Relaxed structures: RuAl2

A uniaxial stress strained RuAl2 along [100]. Positive strain is tensile. The atoms and the rest of the lattice relaxed, so that the only stress is the imposed one.

RuAl2 (I4/mmm), -0.5% uniaxial strain along [100], relaxed in PBE (GPAW):
{"group": "Immm", "cell": {"a": 3.139, "b": 3.159, "c": 8.488}, "sites": [["Al", "4i", 0, 0, 0.3406], ["Ru", "2a", 0, 0, 0]]}

RuAl2 (I4/mmm), -1% uniaxial strain along [100], relaxed in PBE (GPAW):
{"group": "Immm", "cell": {"a": 3.123, "b": 3.163, "c": 8.5}, "sites": [["Al", "4i", 0, 0, 0.3407], ["Ru", "2a", 0, 0, 0]]}

RuAl2 (I4/mmm), -1.5% uniaxial strain along [100], relaxed in PBE (GPAW):
{"group": "Immm", "cell": {"a": 3.107, "b": 3.168, "c": 8.513}, "sites": [["Al", "4i", 0, 0, 0.3408], ["Ru", "2a", 0, 0, 0]]}

RuAl2 (I4/mmm), -1.5% uniaxial strain along [100], other dimensions held, relaxed in PBE (GPAW):
{"group": "Immm", "cell": {"a": 3.107, "b": 3.154, "c": 8.475}, "sites": [["Al", "4i", 0, 0, 0.3405], ["Ru", "2a", 0, 0, 0]]}
